Relaxed structures: Al2PAs

Films of Al2PAs with (11-20) faces were cut to different thicknesses. Each has the bulk's composition, and bare surfaces. Indices refer to the conventional cell of the ordered crystal (R3m). On the cubic axes of the simpler crystal in which P and As aren't told apart, (11-20) is of the type {110}. The in-plane lattice was held at the bulk's, and all atoms relaxed.

The (11-20) surface of Al2PAs (R3m), 13.9 Å film, relaxed in PBE (VASP):
28
Lattice="6.8812 0 0 -2.2921 6.4857 0 0 0 24.9148" pbc="T T F"
As 1.214 3.987 6.175
P 5.789 0.791 6.423
Al 1.447 6.29 6.929
Al -0.88 3.044 7.031
Al 2.257 3.328 8.339
Al 6.755 0.034 8.455
As 2.206 0.868 8.473
P 4.515 4.11 8.53
As 1.098 4.082 10.42
Al 3.429 0.063 10.474
P 5.686 0.85 10.476
Al 5.626 3.265 10.504
Al 6.765 0.031 12.457
As 2.222 0.852 12.457
Al 2.27 3.309 12.457
P 4.522 4.105 12.457
Al 3.429 0.063 14.441
P 5.686 0.85 14.439
Al 5.626 3.265 14.411
As 1.098 4.082 14.494
As 2.206 0.868 16.442
P 4.515 4.11 16.385
Al 6.755 0.034 16.46
Al 2.257 3.328 16.576
Al -0.88 3.044 17.884
Al 1.447 6.29 17.986
P 5.789 0.791 18.492
As 1.214 3.987 18.74

The (11-20) surface of Al2PAs (R3m), 17.9 Å film, relaxed in PBE (VASP):
36
Lattice="6.8812 0 0 -2.2921 6.4857 0 0 0 28.8864" pbc="T T F"
As 1.226 3.978 6.166
P 5.803 0.782 6.431
Al 1.46 6.279 6.928
Al -0.865 3.037 7.036
Al 2.272 3.318 8.328
Al 6.768 0.025 8.463
As 2.22 0.859 8.471
P 4.529 4.1 8.537
As 1.11 4.074 10.405
Al 3.442 0.054 10.473
P 5.699 0.841 10.485
Al 5.639 3.256 10.515
Al 2.288 3.296 12.43
Al 6.783 0.018 12.463
As 2.237 0.841 12.459
P 4.539 4.093 12.476
Al 3.444 0.048 14.443
P 5.691 0.846 14.443
Al 5.642 3.256 14.443
As 1.098 4.08 14.443
Al 6.783 0.018 16.423
As 2.237 0.841 16.428
P 4.539 4.093 16.41
Al 2.288 3.296 16.456
Al 3.442 0.054 18.414
P 5.699 0.841 18.401
Al 5.639 3.256 18.372
As 1.11 4.074 18.482
P 4.529 4.1 20.349
Al 6.768 0.025 20.424
As 2.22 0.859 20.416
Al 2.272 3.318 20.559
Al -0.865 3.037 21.85
Al 1.46 6.279 21.958
P 5.803 0.782 22.455
As 1.226 3.978 22.72
